Computed properties of Cs2Cd2Br5Cl (I4/mmm)

Cs2Cd2Br5Cl was modelled from CsPbCl3 (Pm-3m) by replacing Pb by Cd, then replacing 83.3% of the Cl by Br in an ordered pattern.

Method
The geometry is from r2SCAN (VASP, 450 eV cutoff) under symmetry constraints. Single-point runs followed with the hybrid HSE06@PBE (GPAW). Values from PBEsol (GPAW) follow a separate relaxation.

Computing times, on virtual CPUs of a shared Intel Xeon server
Method | k-points | One run
r2SCAN (VASP) | 4×4×4 | not given
PBEsol (GPAW) | 4×4×4 | 3.5 min on 2 CPUs
LAK (VASP) | 4×4×4 | not given
HSE06@PBE (GPAW) | 2×2×2 | 2.4 min on 2 CPUs
One run is the wall time to compute the 10-atom cell from scratch, at fixed geometry with those k-points, plus any analysis of its bands, orbitals and charges, which differs between methods.

The formation energy's elemental references include the Br2 molecule.

Properties
Property | Method and value
Band gap (eV) | r2SCAN gives 1.51, HSE06@PBE gives 1.88, PBEsol gives 0.79
Formation energy (eV/atom) | r2SCAN gives −1.611, PBEsol gives −1.411
Volume per atom (Å³) | r2SCAN gives 33.25, PBEsol gives 32.05
Bulk modulus (GPa) | PBEsol gives 31
Harmonic-mean electron mass (m_e) | r2SCAN gives 0.199, PBEsol gives 0.158
Shear modulus (GPa) | PBEsol gives 14

In r2SCAN the gap is direct in this ordered cell; the valence edge is mainly Br p; the conduction edge is mainly Cd s.

Stability
At 0 K, PBEsol finds a vibration that is very soft or unstable. Its r2SCAN energy of mixing from CsCdCl3 and CsCdBr3 in the Pm-3m structure is +3 meV/atom.

Structure
The crystal is tetragonal (I4/mmm). Its primitive cell in extended XYZ format, in Å:
10
Lattice="-3.9216 -5.5459 -3.9216 -3.8226 5.5459 3.8226 -0.099 0 -7.7441" pbc="T T T"
Br -2.01 -2.773 -5.833
Br -1.911 2.773 1.911
Br -1.961 2.773 -1.961
Br -3.872 0 -0.05
Br -0.05 0 -3.872
Cl -1.961 -2.773 -1.961
Cs 0 0 0
Cs -3.922 0 -3.922
Cd -3.917 2.773 -0.004
Cd -3.926 -2.773 -7.839